Relaxed structures: Cu4Zn

The amount of Fe in Cu4Zn was varied, by putting it in place of one Cu atom (site 4 of 5) in cells of 30 and 10 atoms. In each cell the atoms and the lattice relaxed.

Cu4Zn (P-6m2), relaxed in PBE (Quantum ESPRESSO):
{"group": "P-6m2", "cell": {"a": 2.607, "c": 20.946}, "sites": [["Cu", "1d", "1/3", "2/3", 0.5], ["Cu", "1e", "2/3", "1/3", 0], ["Cu", "2h", "1/3", "2/3", 0.0987], ["Cu", "2h", "1/3", "2/3", 0.2959], ["Cu", "2i", "2/3", "1/3", 0.1974], ["Zn", "2i", "2/3", "1/3", 0.398]]}

Fe substituting for Cu (site 4 of 5) in Cu4Zn (P-6m2), 4.17% Fe, relaxed in PBE (Quantum ESPRESSO):
{"group": "P-62m", "cell": {"a": 4.496, "c": 21.037}, "sites": [["Cu", "2c", "1/3", "2/3", 0], ["Cu", "2e", 0, 0, 0.1967], ["Cu", "3g", 0, 0.6652, 0.5], ["Cu", "4h", "1/3", "2/3", 0.1972], ["Cu", "6i", 0, 0.6683, 0.2956], ["Cu", "6i", 0, 0.6702, 0.0979], ["Fe", "1a", 0, 0, 0], ["Zn", "2e", 0, 0, 0.3988], ["Zn", "4h", "1/3", "2/3", 0.3973]]}

Fe substituting for Cu (site 4 of 5) in Cu4Zn (P-6m2), 12.5% Fe, spin-polarized, relaxed in PBE (VASP) (doubtful):
10
Lattice="2.6038 0 0 -1.3019 2.2549 0 0 0 21.1458" pbc="T T T"
Fe 1.302 0.752 0
Cu 0 1.503 2.103
Cu 1.302 0.752 4.196
Cu 0 1.503 6.266
Zn 1.302 0.752 8.42
Cu 0 1.503 10.573
Zn 1.302 0.752 12.726
Cu 0 1.503 14.879
Cu 1.302 0.752 16.95
Cu 0 1.503 19.042
